Relaxed structures: Pb3SeTe2

In Pb3SeTe2, every Pb atom was replaced by Cd or Sn. Each began in the structure of Pb3SeTe2, and the atoms and the lattice relaxed within its symmetry.

Pb3SeTe2 (I4/mmm), relaxed in WC (SIESTA):
{"group": "I4/mmm", "cell": {"a": 4.512, "c": 19.091}, "sites": [["Pb", "2a", 0, 0, 0], ["Pb", "4e", 0, 0, 0.3396], ["Se", "2b", 0, 0, 0.5], ["Te", "4e", 0, 0, 0.1686]]}

Cd3SeTe2 (I4/mmm), unstable to distortion according to a learned potential, relaxed in WC (SIESTA):
{"group": "I4/mmm", "cell": {"a": 4.177, "c": 17.84}, "sites": [["Cd", "2a", 0, 0, 0], ["Cd", "4e", 0, 0, 0.3421], ["Se", "2b", 0, 0, 0.5], ["Te", "4e", 0, 0, 0.1659]]}

Sn3SeTe2 (I4/mmm), unstable to distortion according to a learned potential, relaxed in WC (SIESTA):
{"group": "I4/mmm", "cell": {"a": 4.413, "c": 18.672}, "sites": [["Se", "2b", 0, 0, 0.5], ["Sn", "2a", 0, 0, 0], ["Sn", "4e", 0, 0, 0.3397], ["Te", "4e", 0, 0, 0.1688]]}

Sn3SeTe2 (I4/mmm), held on the lattice of Pb3SeTe2, relaxed in WC (SIESTA):
{"group": "I4/mmm", "cell": {"a": 4.512, "c": 19.093}, "sites": [["Se", "2b", 0, 0, 0.5], ["Sn", "2a", 0, 0, 0], ["Sn", "4e", 0, 0, 0.3398], ["Te", "4e", 0, 0, 0.1682]]}
